NiCoSn4 (I422)

NiCoSn4 was modelled from FeCoSn4 (I422) by replacing Fe by Ni.

How was it computed?
PBEsol: plane-wave DFT (GPAW), gave the structure
HSE06: hybrid DFT (VASP), at the PBEsol geometry
PET-OMat-S: machine-learned potential, relaxed for itself
r2SCAN: meta-GGA DFT (VASP), relaxed for itself

Computing times, on virtual CPUs of a shared Intel Xeon server
Method | k-points | One run
PBEsol (GPAW) | 8×8×8 | 3.4 min on 2 CPUs
r2SCAN (VASP) | 8×8×8 | not given
MVS (VASP) | 8×8×8 | not given
HSE06 (VASP) | 6×6×6 | not given
PET-OMat-S | n/a | under 1 s on 1 CPU
PBEsol+DMFT (w2dynamics) | 10×10×10 | not given
One run is the wall time to compute the 6-atom cell from scratch, at fixed geometry with those k-points, plus any analysis of its bands, orbitals and charges, which differs between methods. HSE06 (VASP) takes its exact exchange from every second k-point along each axis. DMFT's k-points and times are for primitive cells, which can have fewer atoms, and one run covers its bands and all the iterations of its loop.

The properties listed below are for a state with no moment on Co or Ni. HSE06 tends to make a metal's bands too wide and its moments too large, so a GGA is often nearer to measurement. The density of states is a broadened average over interpolated bands, and can be 20% or more from the value at the Fermi level itself.

Where are the atoms?
The crystal is tetragonal (I422). Its primitive cell in POSCAR format:
NiCoSn4
1.0
-3.1516 3.1516 2.7161
3.1516 -3.1516 2.7161
3.1516 3.1516 -2.7161
Ni Co Sn
1 1 4
Direct
0 0 0
0.5 0.5 0
0.0839 0.5839 0.1677
0.5839 0.4161 0.5
0.4161 0.9161 0.8323
0.9161 0.0839 0.5

What does the calculation predict?
Formation energy (eV/atom): PBEsol gives −0.178, PET-OMat-S gives −0.110, r2SCAN gives 0.026
Volume per atom (Å³): PBEsol gives 17.99, PET-OMat-S gives 18.90, r2SCAN gives 18.33
Bulk modulus (GPa): PET-OMat-S gives 90
Density of states at E_F (states/eV per atom): PBEsol gives 0.45, HSE06 gives 0.36, r2SCAN gives 0.44

It has no band gap in PBEsol. It has none in HSE06 either. Dynamical mean-field theory (PBEsol+DMFT in w2dynamics; U = 7.3 eV and J = 0.88 eV on Co d; U = 8.5 eV and J = 0.93 eV on Ni d) describes the paramagnet at 600 K. Such results depend on U and J. The paramagnet is a Fermi liquid. It has a mass enhancement of 1.3 and no large unscreened d moment.

What is known of its stability?
At 0 K, PET-OMat-S finds no imaginary vibration in a supercell of 48 atoms.